Relaxed structures: Cu2GaAlO4

Films of Cu2GaAlO4 with (010) faces were cut to different thicknesses. Each has the bulk's composition, and bare surfaces. Indices refer to the conventional cell of the ordered crystal (C2/m). On the hexagonal axes of the simpler crystal in which Al and Ga aren't told apart, (010) is of the type {11-20}. The in-plane lattice was held at the bulk's, and all atoms relaxed.

The (010) surface of Cu2GaAlO4 (C2/m), 4.4 Å film, relaxed in PBE (VASP):
24
Lattice="5.1259 0.0001 0 -1.7054 11.4884 0 0 0 15.9484" pbc="T T F"
O 3.165 4.77 6.427
O 0.256 6.718 6.427
O 3.569 1.001 6.511
Cu 3.401 2.891 6.536
Cu 0.019 8.598 6.536
O -0.148 10.487 6.511
Ga 0 0 6.605
Al 1.71 5.744 6.682
Al 2.563 0 7.974
O 1.019 1.048 7.974
Cu 0.932 2.878 7.974
O 0.822 4.724 7.974
Ga -0.853 5.744 7.974
O 2.599 6.764 7.974
Cu 2.489 8.61 7.974
O 2.402 10.441 7.974
Ga 0 0 9.343
Al 1.71 5.744 9.267
O 3.569 1.001 9.437
Cu 3.401 2.891 9.412
Cu 0.019 8.598 9.412
O -0.148 10.487 9.437
O 3.165 4.77 9.521
O 0.256 6.718 9.521

The (010) surface of Cu2GaAlO4 (C2/m), 5.9 Å film, relaxed in PBE (VASP):
32
Lattice="5.1259 0.0001 0 -1.7054 11.4884 0 0 0 17.4226" pbc="T T F"
O 3.573 1.007 6.445
O 3.133 4.776 6.407
O 0.287 6.712 6.407
O -0.152 10.481 6.445
Cu 3.384 2.893 6.506
Cu 0.037 8.595 6.506
Ga 0 0 6.71
Al 1.71 5.744 6.859
Al 2.563 0 7.701
Ga -0.853 5.744 7.71
O 1.019 1.034 7.967
O 2.402 10.455 7.967
Cu 0.891 2.878 8.059
O 0.795 4.738 8.058
O 2.625 6.75 8.058
Cu 2.529 8.611 8.059
O 3.478 1.006 9.364
Cu 3.382 2.866 9.364
Cu 0.039 8.622 9.364
O -0.058 10.483 9.364
O 3.254 4.71 9.456
O 0.166 6.778 9.456
Ga 0 0 9.713
Al 1.71 5.744 9.722
Al 2.563 0 10.564
Ga -0.853 5.744 10.713
Cu 0.889 2.851 10.916
Cu 2.531 8.638 10.916
O 1.14 0.968 11.015
O 0.7 4.737 10.977
O 2.72 6.752 10.977
O 2.281 10.52 11.015

The (010) surface of Cu2GaAlO4 (C2/m), 7.4 Å film, relaxed in PBE (VASP):
40
Lattice="5.1259 0.0001 0 -1.7054 11.4884 0 0 0 18.8968" pbc="T T F"
O 3.165 4.782 6.411
O 0.255 6.707 6.411
O 3.556 1.011 6.514
Cu 3.391 2.898 6.531
Cu 0.03 8.59 6.531
O -0.136 10.477 6.514
Ga 0 0 6.632
Al 1.71 5.744 6.752
Ga -0.853 5.744 7.845
Al 2.563 0 7.89
O 0.975 1.029 7.967
Cu 0.914 2.877 8.035
O 0.86 4.735 8.016
O 2.561 6.754 8.016
Cu 2.506 8.611 8.035
O 2.446 10.459 7.967
Ga 0 0 9.448
O 3.4 0.971 9.448
Cu 3.398 2.865 9.448
O 3.352 4.754 9.448
Al 1.71 5.744 9.448
O 0.069 6.734 9.448
Cu 0.023 8.623 9.448
O 0.02 10.518 9.448
O 0.975 1.029 10.93
Cu 0.914 2.877 10.862
O 0.86 4.735 10.881
O 2.561 6.754 10.881
Cu 2.506 8.611 10.862
O 2.446 10.459 10.93
Al 2.563 0 11.007
Ga -0.853 5.744 11.052
Al 1.71 5.744 12.145
Ga 0 0 12.265
O 3.556 1.011 12.382
Cu 3.391 2.898 12.366
Cu 0.03 8.59 12.366
O -0.136 10.477 12.382
O 3.165 4.782 12.486
O 0.255 6.707 12.486
